Relaxed structures from a DFT study of interstitial As in YOF (R-3m)

They can include metastable forms and reference structures, such as a clean host or a free molecule. Learned potentials proposed many of the starting structures, and made any amorphous part.

A periodic cell (AsF22O22Y22, charge +2, net moment 1 μB), relaxed in DD-RSH-CAM:
67
Lattice="7.5924 -6.5752 0 -7.5924 -2.1917 6.2998 -1.8981 -7.6711 -6.2998" pbc="T T T"
F -0.089 -8.756 -5.654
F 1.954 -12.019 -5.541
Y 1.669 -9.856 -4.694
Y -1.975 -9.85 -4.578
Y 3.791 -13.172 -4.529
O -0.084 -10.95 -4.074
O 1.846 -7.716 -4.023
O -1.915 -7.64 -3.994
O 3.8 -10.802 -3.931
As 4.045 -9.24 -3.142
O 5.555 -9.778 -2.389
O 0.024 -13.136 -2.339
O 1.824 -9.968 -2.306
O -5.722 -9.869 -2.275
O -1.927 -9.844 -2.33
O -3.829 -6.575 -2.292
O 0.02 -6.557 -2.288
Y -3.822 -10.93 -1.767
Y -0.043 -10.949 -1.82
Y -5.728 -7.714 -1.728
Y -1.89 -7.683 -1.737
Y 1.886 -7.689 -1.728
Y 0.045 -4.414 -1.71
Y 3.633 -11.199 -1.4
F -1.824 -12.047 -0.772
F -0.087 -2.214 -0.769
F -5.754 -12.065 -0.686
F -7.596 -8.709 -0.655
F -3.796 -8.726 -0.696
F -0.008 -8.747 -0.72
F 1.92 -5.467 -0.696
F -1.931 -5.41 -0.733
F 1.853 -12.161 -0.609
F 3.764 -8.879 -0.509
F -3.748 -10.972 0.52
F 0.092 -10.932 0.602
F -1.926 -14.162 0.721
F -1.896 -7.618 0.668
F 1.887 -7.638 0.677
F 5.714 -7.593 0.674
F -0.029 -4.394 0.652
F -5.675 -7.702 0.764
F -3.823 -4.503 0.792
Y -1.614 -12.004 1.427
Y -7.595 -8.761 1.748
Y -3.77 -8.768 1.72
Y 0.052 -8.711 1.71
Y 1.904 -5.491 1.719
Y 3.773 -8.755 1.759
Y -5.652 -5.518 1.819
Y -1.876 -5.489 1.776
O 1.895 -9.874 2.304
O -1.759 -9.816 2.262
O -3.772 -6.617 2.346
O 3.813 -6.586 2.302
O -7.587 -6.545 2.316
O 0.019 -6.548 2.299
O -1.93 -3.272 2.264
O -3.752 -8.774 4.043
O 0.051 -8.696 4.016
O -5.694 -5.496 4.03
O -1.888 -5.451 4.009
Y 0.035 -6.529 4.532
Y -5.695 -3.285 4.541
Y -1.771 -9.661 4.636
Y -3.776 -6.577 4.569
F -1.862 -7.613 5.628

A periodic cell (AsF22O22Y22, charge +1), relaxed in DD-RSH-CAM:
67
Lattice="7.5924 -6.5752 0 -7.5924 -2.1917 6.2998 -1.8981 -7.6711 -6.2998" pbc="T T T"
F -0.076 -8.759 -5.64
F 1.947 -12.037 -5.535
Y 1.669 -9.884 -4.645
Y -1.98 -9.843 -4.587
Y 3.794 -13.148 -4.506
O -0.12 -10.975 -4.091
O 1.858 -7.736 -4.018
O -1.91 -7.635 -3.994
O 3.747 -10.859 -3.873
As 4.061 -9.221 -3.139
O 5.664 -9.738 -2.447
O 0.015 -13.149 -2.335
O 1.677 -9.971 -2.296
O -5.718 -9.87 -2.252
O -1.947 -9.838 -2.336
O -3.831 -6.585 -2.284
O 0.033 -6.567 -2.291
Y -0.099 -10.971 -1.803
Y -3.826 -10.939 -1.776
Y 1.909 -7.754 -1.741
Y -5.717 -7.702 -1.714
Y -1.894 -7.662 -1.734
Y 0.029 -4.414 -1.74
Y 3.597 -11.13 -1.456
F -1.853 -12.061 -0.756
F -1.941 -5.378 -0.785
F -0.058 -2.205 -0.753
F -5.769 -12.095 -0.675
F -3.785 -8.719 -0.7
F -0.035 -8.726 -0.68
F 1.93 -5.459 -0.7
F 1.847 -12.161 -0.617
F -7.587 -8.698 -0.632
F 3.765 -8.906 -0.423
F -3.761 -10.959 0.447
F 0.083 -10.937 0.607
F -1.91 -7.555 0.635
F -0.049 -4.41 0.63
F -1.941 -14.155 0.735
F 1.905 -7.621 0.673
F 5.727 -7.577 0.668
F -5.658 -7.719 0.759
F -3.824 -4.538 0.778
Y -1.65 -11.962 1.482
Y -3.732 -8.822 1.724
Y 0.095 -8.689 1.701
Y 1.9 -5.491 1.713
Y -7.584 -8.761 1.753
Y 3.78 -8.749 1.777
Y -5.649 -5.536 1.802
Y -1.89 -5.497 1.76
O -1.689 -9.69 2.247
O -1.933 -3.273 2.25
O 1.916 -9.88 2.306
O -7.57 -6.566 2.295
O 3.811 -6.585 2.315
O 0.018 -6.539 2.302
O -3.775 -6.638 2.354
O -3.735 -8.801 4.047
O 0.096 -8.685 4.041
O -5.695 -5.499 4.017
O -1.897 -5.454 3.996
Y 0.031 -6.527 4.545
Y -1.739 -9.665 4.605
Y -3.784 -6.595 4.562
Y -5.681 -3.3 4.55
F -1.861 -7.609 5.611

A periodic cell (AsF22O22Y22, net moment 1 μB), relaxed in DD-RSH-CAM:
67
Lattice="7.5924 -6.5752 0 -7.5924 -2.1917 6.2998 -1.8981 -7.6711 -6.2998" pbc="T T T"
F -0.278 -8.71 -5.64
Y -1.871 -9.864 -4.601
Y 1.968 -9.948 -4.627
Y 3.808 -13.178 -4.531
O 0.059 -10.955 -4.08
O 3.809 -11.001 -3.98
O -1.902 -7.643 -3.982
O 0.044 -13.098 -2.377
O -1.787 -9.867 -2.388
O 1.943 -9.816 -2.359
O 0.06 -6.591 -2.36
O 5.708 -9.869 -2.327
O -3.788 -6.575 -2.274
O -5.642 -9.906 -2.182
Y -3.563 -10.991 -1.774
Y 3.821 -10.952 -1.769
Y 0.074 -10.932 -1.821
Y -1.833 -7.651 -1.776
Y 1.917 -7.681 -1.802
Y 5.7 -7.678 -1.777
Y 0.009 -4.423 -1.795
Y -5.717 -7.545 -1.733
F -1.758 -12.072 -0.794
F 1.906 -11.942 -0.786
F -0.029 -2.265 -0.767
F -0.223 -15.133 -0.749
F -3.434 -8.78 -0.711
F 0.028 -8.763 -0.72
F 3.824 -8.778 -0.676
F -1.857 -5.482 -0.729
F 1.918 -5.463 -0.74
As -5.632 -9.915 -0.246
F 1.916 -7.649 0.644
F -1.986 -14.222 0.709
F -3.5 -11.134 0.707
F 0.052 -10.936 0.706
F 5.734 -7.663 0.661
F -1.806 -7.608 0.725
F -5.543 -7.346 0.687
F -3.764 -4.401 0.683
F 0.017 -4.395 0.68
F 3.878 -4.581 0.774
Y 3.831 -8.768 1.707
Y -7.632 -8.746 1.676
Y -3.695 -8.715 1.715
Y 0.028 -8.748 1.723
Y -1.871 -5.464 1.735
Y 1.936 -5.489 1.711
Y -5.673 -5.435 1.704
Y -1.844 -12.079 1.751
O -5.661 -9.87 2.158
O -7.59 -6.615 2.246
O -1.854 -9.831 2.286
O 1.958 -9.804 2.303
O 3.815 -6.669 2.338
O -3.712 -6.567 2.32
O 0.02 -6.559 2.304
O -1.88 -3.265 2.292
O -5.766 -5.519 3.865
O -3.803 -8.819 3.95
O -0.002 -8.801 3.971
O -1.912 -5.433 4.029
Y -3.8 -6.634 4.523
Y -0.016 -6.563 4.519
Y -5.823 -3.422 4.523
F -1.896 -7.689 5.515
F -4.281 -4.885 5.737

A periodic cell (AsF22O22Y22, charge -1), relaxed in DD-RSH-CAM:
67
Lattice="7.5924 -6.5752 0 -7.5924 -2.1917 6.2998 -1.8981 -7.6711 -6.2998" pbc="T T T"
F 0.043 -8.84 -5.603
Y 3.82 -13.213 -4.558
Y 1.9 -9.97 -4.565
Y -1.804 -9.793 -4.524
O 1.919 -7.759 -4.08
O 3.804 -11.078 -3.988
O 0.037 -10.987 -3.955
O -1.86 -7.663 -4.007
O 1.986 -9.88 -2.365
O 0.077 -6.644 -2.366
O 0.061 -13.186 -2.3
O 5.672 -9.983 -2.199
O -1.83 -9.829 -2.229
O -3.751 -6.658 -2.242
Y 1.958 -7.678 -1.778
Y -3.768 -10.951 -1.714
Y 0.041 -10.965 -1.722
Y 3.796 -11.025 -1.706
Y -5.685 -7.736 -1.729
Y -1.797 -7.679 -1.722
Y 5.715 -7.719 -1.682
Y 0.004 -4.46 -1.698
F -5.692 -12.087 -0.761
F -7.69 -8.967 -0.785
F -1.804 -12.086 -0.683
F 0.246 -8.803 -0.746
F 3.76 -8.567 -0.738
F 1.929 -5.535 -0.706
F -0.008 -2.135 -0.676
F 1.903 -11.81 -0.645
F -1.535 -5.705 -0.576
F -4.104 -8.94 -0.536
F -1.837 -8.489 0.396
F -6.326 -7.456 0.411
F -3.182 -3.954 0.4
F -1.871 -14.306 0.659
F -3.747 -11.203 0.675
F -0.086 -10.965 0.701
F 1.939 -7.653 0.739
F 5.732 -7.665 0.699
F 3.795 -4.395 0.653
F 0.147 -4.256 0.702
As -3.688 -6.653 1.335
Y -7.56 -8.803 1.703
Y -0.023 -8.765 1.725
Y 3.822 -8.806 1.737
Y 1.983 -5.522 1.734
Y -1.908 -12.213 1.796
Y -3.669 -9.233 1.782
Y -5.97 -5.404 1.755
Y -1.611 -5.162 1.782
O 1.838 -9.829 2.238
O 0.063 -6.566 2.244
O 3.849 -6.594 2.294
O -1.826 -10.103 2.423
O -7.686 -6.641 2.386
O -1.757 -3.092 2.408
O -3.806 -5.243 2.527
O -0.04 -8.778 3.948
O -3.745 -8.75 3.921
O -5.812 -5.533 4.039
O -1.74 -5.453 4.046
O -3.819 -2.236 3.958
Y -3.753 -6.51 4.412
Y -5.709 -3.332 4.497
Y 0.05 -6.611 4.551
F -1.899 -7.681 5.6

A periodic cell (AsF22O22Y22, charge -2, net moment 1 μB), relaxed in DD-RSH-CAM:
67
Lattice="7.5924 -6.5752 0 -7.5924 -2.1917 6.2998 -1.8981 -7.6711 -6.2998" pbc="T T T"
F 0.043 -9.372 -5.726
Y 3.375 -12.866 -4.709
As -1.894 -7.516 -4.59
Y 1.804 -9.828 -4.47
O 1.899 -7.66 -3.994
O -0.062 -11.158 -3.845
O 3.602 -10.896 -3.801
O -1.917 -9.776 -2.387
O 5.643 -9.981 -2.258
O -5.614 -9.866 -2.339
O 3.724 -6.696 -2.31
O -3.821 -6.626 -2.253
O -0.056 -6.578 -2.294
O -0.045 -13.307 -2.218
O 1.747 -9.828 -2.247
Y -3.776 -11.002 -1.704
Y -0.026 -11.025 -1.663
Y 3.75 -10.986 -1.672
Y -5.694 -7.716 -1.737
Y 1.831 -7.699 -1.697
Y -0.009 -4.392 -1.671
Y -1.942 -7.693 -1.627
Y 5.681 -7.675 -1.62
F -5.537 -12.011 -0.723
F 1.872 -12.037 -0.715
F 3.621 -8.855 -0.692
F -0.023 -2.334 -0.724
F -1.891 -11.593 -0.611
F -3.771 -8.852 -0.646
F -0.091 -8.774 -0.614
F -1.939 -5.551 -0.603
F 1.857 -5.612 -0.641
F -7.182 -9.096 -0.48
F -0.764 -13.65 0.296
F -3.135 -13.446 0.316
F -1.994 -1.662 0.583
F -1.942 -7.741 0.728
F -5.477 -7.532 0.686
F -0.015 -4.56 0.727
F 3.513 -4.242 0.666
F 0.123 -10.946 0.79
F 1.835 -7.773 0.764
F -3.81 -4.44 0.761
F -3.837 -10.946 0.863
Y -1.93 -12.134 1.744
Y -7.219 -8.428 1.742
Y -0.014 -2.534 1.743
Y -3.723 -8.854 1.81
Y 3.824 -8.829 1.773
Y -1.905 -5.61 1.838
Y 0.035 -8.863 1.868
Y 1.774 -5.627 1.869
Y -5.607 -5.437 1.874
O 3.712 -6.605 2.263
O -1.85 -9.92 2.362
O 1.956 -9.899 2.397
O -3.749 -6.65 2.395
O -0.068 -6.714 2.379
O -1.904 -3.471 2.382
O -7.473 -6.424 2.487
O -1.85 -5.542 4.045
O 0.091 -8.846 4.129
O -5.598 -5.526 4.11
Y -3.697 -6.707 4.652
Y -5.606 -3.369 4.66
Y -0.149 -6.708 4.829
O -2.05 -7.89 5.66

A periodic cell (AsF22O22Y22, charge -3), relaxed in DD-RSH-CAM:
67
Lattice="7.5924 -6.5752 0 -7.5924 -2.1917 6.2998 -1.8981 -7.6711 -6.2998" pbc="T T T"
F 0.07 -9.459 -5.762
Y 3.439 -12.9 -4.695
As -1.878 -7.523 -4.599
Y 1.804 -9.839 -4.457
O 1.889 -7.672 -3.998
O -0.062 -11.156 -3.839
O 3.612 -10.894 -3.791
O -1.924 -9.823 -2.376
O -5.618 -9.875 -2.346
O 3.715 -6.697 -2.335
O -0.041 -13.307 -2.216
O 5.633 -9.977 -2.241
O 1.743 -9.841 -2.241
O -3.887 -6.596 -2.215
O 0.037 -6.523 -2.23
Y -1.929 -7.658 -1.805
Y -3.767 -11.001 -1.715
Y -0.05 -11.02 -1.66
Y 3.739 -10.988 -1.66
Y -5.704 -7.724 -1.721
Y 1.842 -7.696 -1.692
Y -0.006 -4.373 -1.659
Y 5.681 -7.661 -1.616
F -5.527 -12.028 -0.758
F 1.847 -12.022 -0.67
F 3.6 -8.855 -0.695
F -3.772 -8.846 -0.662
F -0.031 -2.315 -0.745
F -1.9 -11.61 -0.587
F -0.108 -8.766 -0.648
F -1.94 -5.564 -0.615
F 1.932 -5.592 -0.597
F -7.144 -9.103 -0.478
F -0.737 -13.634 0.296
F -3.125 -13.466 0.329
F -2.03 -1.696 0.555
F -5.489 -7.537 0.708
F -0.008 -4.546 0.717
F 3.561 -4.23 0.7
F 0.106 -10.927 0.792
F -1.933 -7.751 0.779
F 1.828 -7.78 0.758
F -3.813 -4.438 0.762
F -3.849 -10.951 0.856
Y -0.015 -2.489 1.734
Y -1.936 -12.148 1.763
Y -3.731 -8.849 1.79
Y 0.011 -8.848 1.845
Y 3.818 -8.831 1.776
Y -7.264 -8.447 1.779
Y -1.893 -5.618 1.833
Y 1.791 -5.616 1.869
Y -5.622 -5.439 1.871
O 3.721 -6.612 2.261
O -1.862 -9.933 2.368
O 1.944 -9.898 2.393
O -0.047 -6.704 2.366
O -3.754 -6.634 2.399
O -1.909 -3.472 2.373
O -7.493 -6.405 2.496
O -1.821 -5.544 4.04
O 0.081 -8.84 4.101
O -5.61 -5.522 4.107
Y -3.693 -6.694 4.657
Y -5.623 -3.363 4.667
Y -0.15 -6.736 4.875
O -2.093 -7.876 5.622

A periodic cell (AsF22O22Y22, net moment 1 μB), relaxed in HSE06:
67
Lattice="7.5924 -6.5752 0 -7.5924 -2.1917 6.2998 -1.8981 -7.6711 -6.2998" pbc="T T T"
F 0.001 -8.746 -5.575
Y 3.818 -13.133 -4.498
Y 1.914 -9.862 -4.538
Y -1.868 -9.8 -4.508
O 3.81 -10.99 -3.959
O 0.025 -10.926 -3.964
O 1.934 -7.683 -3.997
O 1.932 -14.174 -3.944
O -1.909 -7.637 -3.946
O -0.033 -13.156 -2.294
O -5.738 -9.846 -2.318
O 1.958 -9.814 -2.336
O 0.058 -6.57 -2.306
O 5.693 -9.854 -2.24
O -1.89 -9.799 -2.25
O -3.769 -6.56 -2.163
Y -3.79 -10.938 -1.713
Y -0.021 -10.908 -1.749
Y 3.79 -10.858 -1.718
Y -5.762 -7.677 -1.692
Y -1.794 -7.652 -1.668
Y 5.713 -7.662 -1.686
Y 1.937 -7.643 -1.75
Y 0.056 -4.345 -1.735
F 0.198 -8.777 -0.755
F -5.68 -12.012 -0.674
F -1.902 -12.044 -0.703
F 1.676 -11.817 -0.715
F -3.985 -8.968 -0.671
F -7.653 -8.801 -0.729
F 3.792 -8.642 -0.714
F 1.906 -5.454 -0.658
F -1.583 -5.365 -0.681
F 0.03 -2.173 -0.681
As -3.732 -6.547 0.221
F -1.722 -8.313 0.572
F -1.877 -14.235 0.708
F -5.973 -7.742 0.729
F 5.71 -7.651 0.735
F 3.803 -4.358 0.681
F -3.63 -4.086 0.713
F -3.749 -11.032 0.757
F -0.094 -10.919 0.769
F 1.937 -7.633 0.772
F 0.09 -4.286 0.794
Y -5.802 -5.438 1.715
Y -1.897 -12.072 1.802
Y -3.73 -8.932 1.776
Y -7.605 -8.776 1.777
Y 0.031 -8.79 1.788
Y 3.807 -8.695 1.784
Y 1.918 -5.456 1.77
Y -1.752 -5.314 1.776
O -3.751 -6.545 2.192
O 1.909 -9.871 2.296
O -0.019 -6.57 2.277
O -1.904 -9.939 2.439
O -7.613 -6.544 2.352
O -1.837 -3.204 2.377
O 0.003 -8.758 4.013
O -3.772 -8.686 3.995
O -5.626 -5.474 3.985
O -1.907 -5.468 4.006
Y -3.773 -6.55 4.585
Y -0.005 -6.573 4.575
Y -5.684 -3.279 4.56
F -1.883 -7.652 5.655

A periodic cell (AsF22O22Y22, net moment 1 μB), relaxed in DD-RSH-CAM:
67
Lattice="7.5924 -6.5752 0 -7.5924 -2.1917 6.2998 -1.8981 -7.6711 -6.2998" pbc="T T T"
F 0.001 -8.746 -5.573
Y 3.819 -13.136 -4.495
Y 1.915 -9.863 -4.538
Y -1.864 -9.795 -4.506
O 3.81 -10.994 -3.961
O 0.027 -10.926 -3.96
O 1.939 -7.681 -4.002
O 1.932 -14.177 -3.948
O -1.905 -7.636 -3.949
O -0.028 -13.159 -2.294
O -5.742 -9.848 -2.326
O 1.964 -9.812 -2.343
O 0.06 -6.573 -2.312
O 5.687 -9.857 -2.239
O -1.885 -9.794 -2.248
O -3.769 -6.565 -2.172
Y 1.938 -7.644 -1.754
Y -3.789 -10.933 -1.707
Y -0.016 -10.907 -1.748
Y 3.787 -10.864 -1.719
Y -5.757 -7.685 -1.698
Y 5.711 -7.664 -1.685
Y -1.793 -7.65 -1.671
Y 0.052 -4.349 -1.73
F 0.207 -8.779 -0.768
F -5.679 -12.008 -0.674
F -1.902 -12.043 -0.71
F 1.673 -11.795 -0.706
F -4.006 -8.981 -0.661
F -7.657 -8.809 -0.741
F 3.788 -8.633 -0.724
F 1.902 -5.455 -0.655
F -1.572 -5.369 -0.678
F 0.029 -2.173 -0.686
As -3.729 -6.543 0.267
F -1.717 -8.354 0.551
F -1.873 -14.235 0.707
F -6 -7.727 0.712
F 5.71 -7.652 0.734
F 3.8 -4.355 0.678
F -3.597 -4.065 0.706
F -3.744 -11.038 0.764
F -0.099 -10.921 0.781
F 1.936 -7.636 0.78
F 0.091 -4.282 0.808
Y -5.823 -5.434 1.72
Y -1.9 -12.076 1.805
Y -3.721 -8.949 1.774
Y -7.602 -8.774 1.772
Y 0.027 -8.792 1.785
Y 3.807 -8.696 1.78
Y 1.92 -5.457 1.771
Y -1.74 -5.291 1.786
O -3.759 -6.532 2.184
O 1.903 -9.873 2.294
O -0.022 -6.567 2.279
O -1.908 -9.946 2.445
O -7.62 -6.543 2.361
O -1.829 -3.194 2.388
O -0.001 -8.759 4.006
O -3.772 -8.678 3.99
O -5.628 -5.477 3.988
O -1.91 -5.465 4.007
Y -0.003 -6.575 4.576
Y -3.774 -6.548 4.594
Y -5.687 -3.278 4.558
F -1.882 -7.651 5.652

A periodic cell (AsF22O22Y22, charge +2, atomic moments summing to 0.8 μB), relaxed in r2SCAN:
67
Lattice="7.5924 -6.5752 0 -7.5924 -2.1917 6.2998 -1.8981 -7.6711 -6.2998" pbc="T T T"
F 0.057 -8.777 -5.615
Y 1.791 -10.11 -4.872
Y 3.814 -13.224 -4.58
Y -1.892 -9.869 -4.577
O 3.759 -11.085 -4.032
O 0.023 -10.987 -3.995
O 2.003 -7.752 -3.96
O -1.854 -7.686 -4.011
As 3.292 -8.757 -3.142
O 2.009 -9.805 -2.361
O 0.004 -13.15 -2.257
O -5.687 -9.878 -2.265
O -1.861 -9.876 -2.293
O 5.663 -9.88 -2.266
O -3.762 -6.653 -2.275
O 0.02 -6.547 -2.301
Y -3.771 -10.952 -1.756
Y -1.864 -7.707 -1.758
Y -0.016 -10.983 -1.714
Y -5.704 -7.71 -1.733
Y 5.692 -7.644 -1.701
Y -0.012 -4.329 -1.746
Y 3.897 -11.162 -1.64
Y 1.782 -7.43 -1.42
F -1.862 -12.062 -0.689
F 1.915 -12.018 -0.72
F -7.594 -8.78 -0.675
F 0.066 -8.783 -0.696
F -3.758 -8.745 -0.688
F -1.849 -5.515 -0.687
F 0.012 -2.188 -0.688
F 1.852 -5.38 -0.624
F 3.733 -8.689 -0.534
F -3.829 -11.001 0.539
F 3.783 -4.488 0.609
F -1.881 -14.266 0.691
F -0.014 -10.956 0.689
F -5.69 -7.705 0.719
F -1.827 -7.651 0.652
F 5.733 -7.679 0.681
F -3.76 -4.393 0.667
F 0.002 -4.372 0.704
F 1.842 -7.611 0.785
Y -3.694 -8.584 1.601
Y -1.911 -12.076 1.7
Y -7.613 -8.747 1.726
Y -5.719 -5.448 1.72
Y -1.852 -5.435 1.74
Y -0.004 -8.779 1.774
Y 3.816 -8.771 1.761
Y 1.877 -5.509 1.814
O -3.766 -6.517 2.231
O -1.929 -9.829 2.271
O 1.906 -9.849 2.277
O -7.622 -6.57 2.278
O -0.012 -6.575 2.326
O 3.799 -6.583 2.313
O -1.881 -3.267 2.286
O -0.021 -8.785 4.015
O -3.844 -8.666 3.995
O -5.711 -5.485 3.963
O -1.881 -5.461 4.005
Y -3.78 -6.537 4.493
Y -5.709 -3.283 4.534
Y -0.007 -6.586 4.587
F -3.839 -4.431 5.523
F -1.894 -7.672 5.605

A periodic cell (AsF22O22Y22, atomic moments summing to 0.7 μB), relaxed in r2SCAN:
67
Lattice="7.5924 -6.5752 0 -7.5924 -2.1917 6.2998 -1.8981 -7.6711 -6.2998" pbc="T T T"
F 0.083 -8.708 -5.615
Y 3.824 -13.077 -4.556
Y -1.808 -9.817 -4.61
Y 1.907 -9.827 -4.623
O 0.018 -10.91 -4.032
O 3.834 -10.886 -4.006
O -1.858 -7.645 -4.017
O 1.829 -9.883 -2.423
O 0.003 -13.121 -2.312
O -1.914 -9.879 -2.348
O -5.656 -9.829 -2.336
O -3.819 -6.558 -2.324
O 0.02 -6.579 -2.342
O 5.691 -9.821 -2.209
Y 3.621 -10.983 -1.757
Y -3.797 -10.931 -1.787
Y -0.015 -10.937 -1.77
Y -1.9 -7.696 -1.781
Y 1.875 -7.665 -1.792
Y -5.689 -7.659 -1.75
Y 0.09 -4.455 -1.714
F 1.983 -5.505 -0.783
F -5.679 -12.03 -0.731
F -1.898 -12.028 -0.683
F 1.829 -12.045 -0.736
F 0.002 -8.759 -0.73
F -7.571 -8.734 -0.715
F -3.789 -8.738 -0.705
F -1.871 -5.75 -0.733
F 0.175 -1.938 -0.732
F 3.129 -8.968 -0.547
As -1.923 -3.217 -0.215
F -3.773 -10.935 0.637
F -1.88 -14.22 0.668
F 0.01 -10.94 0.67
F -1.883 -7.747 0.709
F -5.686 -7.635 0.674
F 5.718 -7.349 0.689
F -3.889 -4.636 0.703
F 0.302 -4.449 0.68
F 3.826 -4.355 0.678
F 1.803 -7.528 0.758
Y -1.877 -12.024 1.707
Y -3.77 -8.78 1.727
Y -7.578 -8.735 1.703
Y 0.029 -8.727 1.695
Y 3.751 -8.673 1.672
Y -5.706 -5.482 1.745
Y -1.897 -5.533 1.695
Y 1.936 -5.454 1.749
O -1.901 -3.242 2.163
O -1.854 -9.87 2.295
O -5.664 -9.829 2.259
O 1.918 -9.84 2.258
O -7.619 -6.552 2.304
O -3.782 -6.636 2.326
O -0.026 -6.533 2.291
O 3.813 -6.537 2.297
O 0.06 -8.669 3.939
O -3.76 -8.814 4.032
O -5.676 -5.463 3.993
O -1.902 -5.404 3.951
Y -1.81 -9.665 4.528
Y -3.778 -6.556 4.545
Y 0.009 -6.503 4.525
Y -5.64 -3.237 4.508
F -1.864 -7.535 5.529

A periodic cell (AsF22O22Y22, charge -2, atomic moments summing to 0.6 μB), relaxed in r2SCAN:
67
Lattice="7.5924 -6.5752 0 -7.5924 -2.1917 6.2998 -1.8981 -7.6711 -6.2998" pbc="T T T"
F -0.054 -8.765 -5.559
Y 3.794 -13.162 -4.451
Y 1.866 -9.914 -4.487
Y -1.879 -9.716 -4.466
O 1.851 -7.724 -4.019
O 1.901 -14.207 -3.944
O 3.783 -11.036 -3.917
O -0.008 -10.924 -3.908
O -1.9 -7.574 -3.917
O -1.938 -9.785 -2.254
O 1.953 -9.83 -2.308
O 0.06 -6.571 -2.296
O 0.018 -13.115 -2.202
O 5.629 -9.787 -2.245
O -3.836 -6.668 -2.166
Y -3.834 -10.918 -1.75
Y -0.014 -10.917 -1.679
Y -5.755 -7.671 -1.651
Y 1.904 -7.649 -1.691
Y 5.67 -7.62 -1.663
Y 3.834 -10.994 -1.597
Y -0.131 -4.399 -1.632
Y -1.842 -7.495 -1.51
F -5.789 -12.01 -0.653
F -1.923 -12.027 -0.701
F 1.851 -11.955 -0.677
F -7.693 -8.854 -0.704
F 3.802 -8.59 -0.657
F 1.941 -5.459 -0.657
F -0.052 -2.119 -0.671
F 0.314 -8.938 -0.649
O -1.969 -5.279 -0.639
F -4.302 -8.988 -0.498
F -1.991 -8.899 0.253
F -0.499 -6.922 0.275
F -6.199 -7.451 0.577
F -1.899 -14.229 0.727
F -3.808 -11.23 0.684
F -0.161 -10.99 0.713
F 3.761 -4.336 0.731
F 0.261 -4.181 0.689
F -4.108 -4.084 0.665
F 1.954 -7.589 0.775
F 5.709 -7.595 0.759
Y -1.498 -5.243 1.595
Y -3.751 -9.223 1.722
Y -0.136 -8.637 1.713
Y -1.939 -12.12 1.837
Y -7.602 -8.74 1.779
Y 3.723 -8.728 1.755
As -3.658 -6.656 1.775
Y 1.953 -5.463 1.824
Y -5.989 -5.319 1.76
O 1.695 -9.754 2.329
O -1.867 -3.176 2.276
O -1.861 -9.97 2.449
O -7.713 -6.558 2.434
O 0.107 -6.452 2.503
O -3.883 -2.226 3.945
O -3.81 -8.687 3.97
O -5.727 -5.444 4.005
O -0.111 -8.676 4.056
O -1.945 -5.416 4.052
Y -3.838 -6.498 4.647
Y -5.793 -3.248 4.558
Y -0.04 -6.521 4.656
F -1.975 -7.597 5.712
